Relaxed structures: CdNiS2

Superlattices of CdNiS2 and CdMnS2 were built with (0001) interfaces. Each has n planes of Ni and then n of Mn, and n was varied. Indices refer to the conventional cell of the ordered crystal (P3m1). Each stands free: its atoms and lattice relaxed, so the two kinds of layer share one in-plane lattice. The two pure crystals are given unstrained, in the same structure.

CdNiS2 (P3m1), spin-polarized, relaxed in LDA (SIESTA) (doubtful):
{"group": "P3m1", "cell": {"a": 3.631, "c": 6.565}, "sites": [["Cd", "1b", "1/3", "2/3", 0.5263], ["Ni", "1a", 0, 0, 0.0001], ["S", "1a", 0, 0, 0.3267], ["S", "1b", "1/3", "2/3", 0.9009]]}

Cd2MnNiS4 (P3m1), 2 + 2 superlattice, spin-polarized, relaxed in PBE (GPAW):
{"group": "P3m1", "cell": {"a": 3.98, "c": 26.138}, "sites": [["Cd", "1a", 0, 0, 0.1169], ["Cd", "1a", 0, 0, 0.3771], ["Cd", "1a", 0, 0, 0.6377], ["Cd", "1a", 0, 0, 0.8776], ["Mn", "1b", "1/3", "2/3", 0.2455], ["Mn", "1b", "1/3", "2/3", 0.5055], ["Ni", "1b", "1/3", "2/3", 0.7517], ["Ni", "1b", "1/3", "2/3", 0.992], ["S", "1a", 0, 0, 0.2156], ["S", "1a", 0, 0, 0.4744], ["S", "1a", 0, 0, 0.7345], ["S", "1a", 0, 0, 0.9752], ["S", "1b", "1/3", "2/3", 0.0789], ["S", "1b", "1/3", "2/3", 0.3372], ["S", "1b", "1/3", "2/3", 0.5963], ["S", "1b", "1/3", "2/3", 0.838]]}

Cd2MnNiS4 (P3m1), 2 + 2 superlattice, spin-polarized, relaxed in LDA (SIESTA):
{"group": "P3m1", "cell": {"a": 3.832, "c": 25.674}, "sites": [["Cd", "1a", 0, 0, 0.1178], ["Cd", "1a", 0, 0, 0.3782], ["Cd", "1a", 0, 0, 0.6398], ["Cd", "1a", 0, 0, 0.8792], ["Mn", "1b", "1/3", "2/3", 0.2454], ["Mn", "1b", "1/3", "2/3", 0.5063], ["Ni", "1b", "1/3", "2/3", 0.7513], ["Ni", "1b", "1/3", "2/3", 0.991], ["S", "1a", 0, 0, 0.2152], ["S", "1a", 0, 0, 0.4747], ["S", "1a", 0, 0, 0.7357], ["S", "1a", 0, 0, 0.9754], ["S", "1b", "1/3", "2/3", 0.0768], ["S", "1b", "1/3", "2/3", 0.3354], ["S", "1b", "1/3", "2/3", 0.5952], ["S", "1b", "1/3", "2/3", 0.8364]]}

CdMnS2 (P3m1), spin-polarized, relaxed in LDA (SIESTA):
{"group": "P3m1", "cell": {"a": 3.984, "c": 6.441}, "sites": [["Cd", "1b", "1/3", "2/3", 0.5063], ["Mn", "1a", 0, 0, 0.9955], ["S", "1a", 0, 0, 0.3586], ["S", "1b", "1/3", "2/3", 0.8936]]}
